Cubic KCs2P from first principles

This crystal was built from KNa2P (Fm-3m) by replacing Na by Cs.

How was it computed?
Structure relaxed by PBEsol in the program VASP. Relaxed separately: the hybrid HSE06 (VASP) and the machine-learned potential PET-OMat-S+D3(BJ).

Computing times, on virtual CPUs of a shared AMD EPYC server
Method | k-points | One run
PBEsol (VASP) | 6×6×6 | not given
r2SCAN (GPAW) | 6×6×6 | 79 s on 2 CPUs
MN15 (VASP) | 3×3×3 | not given
HSE06 (VASP) | 3×3×3 | not given
PET-OMat-S+D3(BJ) | n/a | 1.2 s on 1 CPU
One run is the wall time to compute the 4-atom cell from scratch, at fixed geometry with those k-points, plus any analysis of its bands, orbitals and charges, which differs between methods. Semilocal runs correct the energies, forces and stresses of MN15 (VASP) and HSE06 (VASP) for a coarse k-mesh, and a single run's time leaves them out.

A machine-learned potential finds that this structure, once disturbed, distorts and gains at least 147 meV per atom. The formation energy's elemental references include orthorhombic P. The HSE06 k-mesh is coarse, which can put its gap about 0.05 eV off.

Where are the atoms?
data_KCs2P
_symmetry_space_group_name_H-M 'Fm-3m'
_symmetry_Int_Tables_number 225
_cell_length_a 8.392
_cell_length_b 8.392
_cell_length_c 8.392
_cell_angle_alpha 90
_cell_angle_beta 90
_cell_angle_gamma 90
loop_
_atom_site_label
_atom_site_fract_x
_atom_site_fract_y
_atom_site_fract_z
Cs1 0.25 0.25 0.25
P1 0 0 0.5
K1 0 0 0

What is known of its stability?
At 0 K, PBEsol finds almost no stiffness against one strain, though optPBE-vdW in the program VASP finds no imaginary vibration at the zone centre.

What does the calculation predict?
Property | PBEsol | HSE06 | PET-OMat-S+D3(BJ)
Band gap (eV) | 0.46 | 0.93 | n/a
Formation energy (eV/atom) | −0.091 | −0.047 | −0.110
Volume per atom (Å³) | 36.94 | 39.31 | 37.62
Harmonic-mean electron mass (m_e) | 0.191 | 0.203 | n/a
Harmonic-mean hole mass (m_e) | 0.84 | 0.99 | n/a
Highest TO phonon at Γ (cm⁻¹) | 121 | n/a | 122

In PBEsol the gap is indirect; the valence edge is mainly P p; the conduction edge is mainly P s, Cs s and K s. MN15 typically makes a semiconductor's gap 1.1 eV too wide. The hybrid MN15 in the program VASP disagrees on the band gap, giving 1.68 eV.